Crystal record: MgVB3O7 (Cmme)

The starting structure is that of CaAlB3O7 (Cmme), with Al replaced by V, and Ca replaced by Mg.

Method
VASP relaxed the atoms and the lattice in PBE+U, with PBE PAW potentials (B, O, Mg, V_pv), a 520 eV cutoff, Gaussian smearing of 0.05 eV, U = 3.25 eV on V d and 4×4×5 k-points along the computed cell's own vectors. r2SCAN was run once at that geometry, with no U, from the same starting spins. The spins are collinear and spin–orbit coupling is left out, so no moment has an orbital part. An atom's moment is the part within a sphere round it, so the atoms' moments needn't add up to the cell's. In a test, such moments on V to Ni lay typically 0.2 to 0.4 μB from measured ordered moments. In a test, a search of spin orders like the one below ended with antiparallel spins for three in four known antiferromagnets, and with parallel ones for seven in eight ferromagnets.

Computing times, on virtual CPUs of a shared server
Method | k-points | Work | Runs | Total CPU time
PBE+U (VASP) | 4×4×5 | 1 cell of 24 atoms, relaxed | 5 | 44 min
r2SCAN (VASP) | 4×4×5 | 1 cell of 24 atoms, fixed geometry | 1 | 29 min
A total includes any relaxation, mostly from another method's geometry, and further runs for band edges, spin states, other properties or references, whose cells and meshes can differ.

A machine-learned potential finds that the relaxed structure, once disturbed, distorts and gains about 55 meV per atom or more. The PBE+U formation energy is against the pure elements, each relaxed by the same method but with no U on V. It includes the fitted corrections of Wang et al. (2021) that the Materials Project uses: −0.687 eV for each O and −1.700 eV for each V. In a test on known compounds, such values lay typically 0.05 eV per atom from measured enthalpies, and over 0.18 in one case of ten. It doesn't show whether the crystal is stable against other compounds.

Results
Net spin moment of the 24-atom cell: PBE+U gives 0.00 μB, r2SCAN gives 0.00 μB
Formation energy: PBE+U gives −2.733 eV/atom
Volume: PBE+U gives 8.85 Å³ per atom

In PBE+U the state given has antiparallel spins that cancel, and a gap at the computed k-points. Its spins started with sizes of 3 μB on V. The crystal was first relaxed from a start with parallel spins, and one other pattern of signs was then tried at that geometry. That lay 2 meV per atom of V below the first state, so it was relaxed in its turn and is the one given. The first had parallel spins, with a net moment of 4.00 μB for this cell. So small a difference leaves the true order open. The relaxation kept the symmetry of the atoms and their starting spins. Any distortions of under 0.02 Å were then averaged out.

Structure
The crystal is orthorhombic (Cmme). Its 24-atom cell in POSCAR format:
MgVB3O7
1.0
3.9334 -5.9302 0
3.9334 5.9302 0
0 0 4.5505
B O Mg V
6 14 2 2
Direct
0.8602 0.1398 0.4524
0.3602 0.6398 0.5476
0.25 0.25 0.5
0.6398 0.3602 0.4524
0.1398 0.8602 0.5476
0.75 0.75 0.5
0.1402 0.8598 0.236
0.6402 0.3598 0.764
0.2739 0.4266 0.69
0.5734 0.7261 0.69
0.2261 0.0734 0.69
0.7261 0.5734 0.31
0.9266 0.7739 0.69
0.8598 0.1402 0.764
0.4266 0.2739 0.31
0.75 0.25 0.3062
0.25 0.75 0.6938
0.7739 0.9266 0.31
0.0734 0.2261 0.31
0.3598 0.6402 0.236
0 0.5 0
0.5 0 0
0.5 0.5 0
0 0 0

Spin moments in μB, in the same order of atoms:
PBE+U: −0.01 0.01 0.00 0.01 −0.01 0.00 0.01 −0.01 −0.01 −0.01 0.01 −0.01 0.01 0.01 −0.01 0.00 0.00 0.01 0.01 −0.01 0.00 0.00 1.91 −1.91
r2SCAN: −0.01 0.01 0.00 0.01 −0.01 0.00 0.01 −0.01 0.00 0.00 0.00 0.00 0.00 0.01 0.00 0.00 0.00 0.00 0.00 −0.01 0.00 0.00 1.86 −1.86